Computed properties of AuBO2 (R-3m)

AuBO2 was derived from AuAlO2 (R-3m; itself made from NiO by substitution) by replacing Al by B.

Structure relaxed by PBE in a DFT program. Relaxed separately: the machine-learned potential MACE-MPA-0.

Computing times, on virtual CPUs of a shared Intel Xeon (Granite Rapids) server
Method | k-points | One run
PBE | 14×14×14 | 36 s on 1 CPU
r2SCAN | 14×14×14 | 41 s on 1 CPU
HSE06 | 8×8×8 | 2.1 min on 1 CPU
MACE-MPA-0 | n/a | under 1 s on 1 CPU
One run is the wall time to compute the 4-atom cell from scratch, at fixed geometry with those k-points, plus any analysis of its bands, orbitals and charges, which differs between methods.

A machine-learned potential finds that this structure, once disturbed, distorts and gains at least 734 meV per atom. The density of states is a broadened average over interpolated bands, and can be 20% or more from the value at the Fermi level itself. The orbitals' densities at the program's own Fermi level add up to more than the PBE density of states. Two such values in three are over 10% too low, and some by half. The Fermi velocity is from interpolated bands, which at times puts it 10 to 20% too low.

Property | PBE | MACE-MPA-0
Formation energy (eV/atom) | −0.484 | n/a
Volume per atom (Å³) | 9.65 | 8.95
Density of states at E_F (states/eV per atom) | 0.31 | n/a
Mean Fermi velocity (10⁵ m/s) | 2.8 | n/a

It has no band gap in PBE, and the states at the Fermi level are mainly O p and Au d.

At 0 K, MACE-MPA-0 finds it unstable against strain.

The crystal is trigonal (R-3m). Its primitive cell in POSCAR format:
AuBO2
1.0
1.3096 2.2683 0
-1.3096 2.2683 0
0 -1.5122 6.4975
O B Au
2 1 1
Direct
0.7101 0.7101 0.1303
0.2899 0.2899 0.8697
0 0 0
0.5 0.5 0.5